Relaxed structures: HgBa2Ca2Cu3O8

A uniaxial stress strained HgBa2Ca2Cu3O8 along [100]. Positive strain is tensile. Indices refer to the conventional cell of the ordered crystal (P4/mmm). The atoms and the rest of the lattice relaxed, so that the only stress is the imposed one.

HgBa2Ca2Cu3O8 (P4/mmm), relaxed in PBEsol (VASP):
{"group": "P4/mmm", "cell": {"a": 3.836, "c": 15.874}, "sites": [["Ba", "2h", 0.5, 0.5, 0.1836], ["Ca", "2h", 0.5, 0.5, 0.4007], ["Cu", "1b", 0, 0, 0.5], ["Cu", "2g", 0, 0, 0.3073], ["Hg", "1a", 0, 0, 0], ["O", "2e", 0, 0.5, 0.5], ["O", "2g", 0, 0, 0.1254], ["O", "4i", 0, 0.5, 0.3031]]}

HgBa2Ca2Cu3O8 (P4/mmm), relaxed in r2SCAN (VASP):
{"group": "P4/mmm", "cell": {"a": 3.859, "c": 16.028}, "sites": [["Ba", "2h", 0.5, 0.5, 0.1844], ["Ca", "2h", 0.5, 0.5, 0.401], ["Cu", "1b", 0, 0, 0.5], ["Cu", "2g", 0, 0, 0.3075], ["Hg", "1a", 0, 0, 0], ["O", "2e", 0, 0.5, 0.5], ["O", "2g", 0, 0, 0.1245], ["O", "4i", 0, 0.5, 0.304]]}

HgBa2Ca2Cu3O8 (P4/mmm), +0.8% uniaxial strain along [100], relaxed in PBEsol (VASP):
{"group": "Pmmm", "cell": {"a": 3.822, "b": 3.867, "c": 15.855}, "sites": [["Ba", "2t", 0.5, 0.5, 0.1836], ["Ca", "2t", 0.5, 0.5, 0.4006], ["Cu", "1c", 0, 0, 0.5], ["Cu", "2q", 0, 0, 0.3071], ["Hg", "1a", 0, 0, 0], ["O", "1d", 0.5, 0, 0.5], ["O", "1g", 0, 0.5, 0.5], ["O", "2q", 0, 0, 0.1255], ["O", "2r", 0, 0.5, 0.3032], ["O", "2s", 0.5, 0, 0.3028]]}

HgBa2Ca2Cu3O8 (P4/mmm), +1.6% uniaxial strain along [100], relaxed in PBEsol (VASP):
{"group": "Pmmm", "cell": {"a": 3.809, "b": 3.898, "c": 15.838}, "sites": [["Ba", "2t", 0.5, 0.5, 0.1835], ["Ca", "2t", 0.5, 0.5, 0.4006], ["Cu", "1c", 0, 0, 0.5], ["Cu", "2q", 0, 0, 0.307], ["Hg", "1a", 0, 0, 0], ["O", "1d", 0.5, 0, 0.5], ["O", "1g", 0, 0.5, 0.5], ["O", "2q", 0, 0, 0.1257], ["O", "2r", 0, 0.5, 0.3033], ["O", "2s", 0.5, 0, 0.3025]]}

HgBa2Ca2Cu3O8 (P4/mmm), +2.4% uniaxial strain along [100], relaxed in PBEsol (VASP):
{"group": "Pmmm", "cell": {"a": 3.796, "b": 3.928, "c": 15.82}, "sites": [["Ba", "2t", 0.5, 0.5, 0.1835], ["Ca", "2t", 0.5, 0.5, 0.4005], ["Cu", "1c", 0, 0, 0.5], ["Cu", "2q", 0, 0, 0.3069], ["Hg", "1a", 0, 0, 0], ["O", "1d", 0.5, 0, 0.5], ["O", "1g", 0, 0.5, 0.5], ["O", "2q", 0, 0, 0.1258], ["O", "2r", 0, 0.5, 0.3033], ["O", "2s", 0.5, 0, 0.3022]]}

HgBa2Ca2Cu3O8 (P4/mmm), +2.4% uniaxial strain along [100], relaxed in r2SCAN (VASP):
{"group": "Pmmm", "cell": {"a": 3.819, "b": 3.952, "c": 15.971}, "sites": [["Ba", "2t", 0.5, 0.5, 0.1841], ["Ca", "2t", 0.5, 0.5, 0.4008], ["Cu", "1c", 0, 0, 0.5], ["Cu", "2q", 0, 0, 0.307], ["Hg", "1a", 0, 0, 0], ["O", "1d", 0.5, 0, 0.5], ["O", "1g", 0, 0.5, 0.5], ["O", "2q", 0, 0, 0.125], ["O", "2r", 0, 0.5, 0.3038], ["O", "2s", 0.5, 0, 0.3033]]}

HgBa2Ca2Cu3O8 (P4/mmm), +2.4% uniaxial strain along [100], other dimensions held, relaxed in PBEsol (VASP):
{"group": "Pmmm", "cell": {"a": 3.836, "b": 3.928, "c": 15.874}, "sites": [["Ba", "2t", 0.5, 0.5, 0.184], ["Ca", "2t", 0.5, 0.5, 0.4006], ["Cu", "1c", 0, 0, 0.5], ["Cu", "2q", 0, 0, 0.307], ["Hg", "1a", 0, 0, 0], ["O", "1d", 0.5, 0, 0.5], ["O", "1g", 0, 0.5, 0.5], ["O", "2q", 0, 0, 0.1255], ["O", "2r", 0, 0.5, 0.3034], ["O", "2s", 0.5, 0, 0.3027]]}
